Relaxed structures: Zn4InAlO7

A uniaxial stress strained Zn4InAlO7 along [1-100]. Positive strain is tensile. Indices refer to the conventional cell of the ordered crystal (P63/mmc). The atoms and the rest of the lattice relaxed, so that the only stress is the imposed one.

Zn4InAlO7 (P63/mmc), relaxed in r2SCAN (VASP):
{"group": "P6_3/mmc", "cell": {"a": 3.25, "c": 32.821}, "sites": [["Al", "2d", "1/3", "2/3", 0.75], ["In", "2a", 0, 0, 0], ["O", "2b", 0, 0, 0.25], ["O", "4e", 0, 0, 0.1129], ["O", "4f", "1/3", "2/3", 0.5337], ["O", "4f", "1/3", "2/3", 0.6927], ["Zn", "4e", 0, 0, 0.1729], ["Zn", "4f", "1/3", "2/3", 0.5935]]}

Zn4InAlO7 (P63/mmc), relaxed in PBEsol (Quantum ESPRESSO):
{"group": "P6_3/mmc", "cell": {"a": 3.244, "c": 32.779}, "sites": [["Al", "2d", "1/3", "2/3", 0.75], ["In", "2a", 0, 0, 0], ["O", "2b", 0, 0, 0.25], ["O", "4e", 0, 0, 0.1127], ["O", "4f", "1/3", "2/3", 0.5336], ["O", "4f", "1/3", "2/3", 0.6924], ["Zn", "4e", 0, 0, 0.1726], ["Zn", "4f", "1/3", "2/3", 0.5932]]}

Zn4InAlO7 (P63/mmc), -0.8% uniaxial strain along [1-100], relaxed in r2SCAN (VASP):
{"group": "Cmcm", "cell": {"a": 3.262, "b": 5.585, "c": 32.879}, "sites": [["Al", "4c", 0, 0.333, 0.25], ["In", "4a", 0, 0, 0], ["O", "4c", 0, 0.0016, 0.75], ["O", "8f", 0, 0.0015, 0.6129], ["O", "8f", 0, 0.3342, 0.0338], ["O", "8f", 0, 0.3348, 0.1928], ["Zn", "8f", 0, 0.0005, 0.6728], ["Zn", "8f", 0, 0.3338, 0.0934]]}

Zn4InAlO7 (P63/mmc), -0.8% uniaxial strain along [1-100], relaxed in PBEsol (Quantum ESPRESSO):
{"group": "Cmcm", "cell": {"a": 3.257, "b": 5.573, "c": 32.841}, "sites": [["Al", "4c", 0, 0.3328, 0.25], ["In", "4a", 0, 0, 0], ["O", "4c", 0, 0.002, 0.75], ["O", "8f", 0, 0.0022, 0.6127], ["O", "8f", 0, 0.3342, 0.0336], ["O", "8f", 0, 0.3343, 0.1925], ["Zn", "8f", 0, 0.0012, 0.6726], ["Zn", "8f", 0, 0.3332, 0.0932]]}

Zn4InAlO7 (P63/mmc), -1.6% uniaxial strain along [1-100], relaxed in r2SCAN (VASP):
{"group": "Cmcm", "cell": {"a": 3.273, "b": 5.54, "c": 32.944}, "sites": [["Al", "4c", 0, 0.3283, 0.25], ["In", "4a", 0, 0, 0], ["O", "4c", 0, 0.0078, 0.75], ["O", "8f", 0, 0.0041, 0.6129], ["O", "8f", 0, 0.3314, 0.1928], ["O", "8f", 0, 0.3351, 0.0338], ["Zn", "8f", 0, 0.0062, 0.6727], ["Zn", "8f", 0, 0.3335, 0.0933]]}

Zn4InAlO7 (P63/mmc), -1.6% uniaxial strain along [1-100], relaxed in PBEsol (Quantum ESPRESSO):
{"group": "Cmcm", "cell": {"a": 3.269, "b": 5.528, "c": 32.891}, "sites": [["Al", "4c", 0, 0.33, 0.25], ["In", "4a", 0, 0, 0], ["O", "4c", 0, 0.0064, 0.75], ["O", "8f", 0, 0.0058, 0.6128], ["O", "8f", 0, 0.3331, 0.1925], ["O", "8f", 0, 0.3351, 0.0336], ["Zn", "8f", 0, 0.0047, 0.6725], ["Zn", "8f", 0, 0.3316, 0.0931]]}

Zn4InAlO7 (P63/mmc), -2.4% uniaxial strain along [1-100], relaxed in r2SCAN (VASP):
{"group": "Cmcm", "cell": {"a": 3.286, "b": 5.495, "c": 32.994}, "sites": [["Al", "4c", 0, 0.3274, 0.25], ["In", "4a", 0, 0, 0], ["O", "4c", 0, 0.0102, 0.75], ["O", "8f", 0, 0.0081, 0.613], ["O", "8f", 0, 0.332, 0.1929], ["O", "8f", 0, 0.336, 0.0338], ["Zn", "8f", 0, 0.0079, 0.6727], ["Zn", "8f", 0, 0.3314, 0.0933]]}

Zn4InAlO7 (P63/mmc), -2.4% uniaxial strain along [1-100], relaxed in PBEsol (Quantum ESPRESSO):
{"group": "Cmcm", "cell": {"a": 3.283, "b": 5.483, "c": 32.947}, "sites": [["Al", "4c", 0, 0.3289, 0.25], ["In", "4a", 0, 0, 0], ["O", "4c", 0, 0.0092, 0.75], ["O", "8f", 0, 0.0085, 0.6128], ["O", "8f", 0, 0.3336, 0.1926], ["O", "8f", 0, 0.3361, 0.0337], ["Zn", "8f", 0, 0.0065, 0.6725], ["Zn", "8f", 0, 0.331, 0.093]]}

Zn4InAlO7 (P63/mmc), -2.4% uniaxial strain along [1-100], other dimensions held, relaxed in r2SCAN (VASP):
{"group": "Cmcm", "cell": {"a": 3.25, "b": 5.495, "c": 32.825}, "sites": [["Al", "4c", 0, 0.3267, 0.25], ["In", "4a", 0, 0, 0], ["O", "4c", 0, 0.0097, 0.75], ["O", "8f", 0, 0.0072, 0.613], ["O", "8f", 0, 0.3298, 0.1928], ["O", "8f", 0, 0.3353, 0.0339], ["Zn", "8f", 0, 0.0082, 0.6726], ["Zn", "8f", 0, 0.3303, 0.0933]]}

Zn4InAlO7 (P63/mmc), -2.4% uniaxial strain along [1-100], other dimensions held, relaxed in PBEsol (Quantum ESPRESSO):
{"group": "Cmcm", "cell": {"a": 3.243, "b": 5.483, "c": 32.778}, "sites": [["Al", "4c", 0, 0.3309, 0.25], ["In", "4a", 0, 0, 0], ["O", "4c", 0, 0.0056, 0.75], ["O", "8f", 0, 0.0054, 0.6128], ["O", "8f", 0, 0.334, 0.1925], ["O", "8f", 0, 0.3354, 0.0338], ["Zn", "8f", 0, 0.0039, 0.6724], ["Zn", "8f", 0, 0.3322, 0.0931]]}
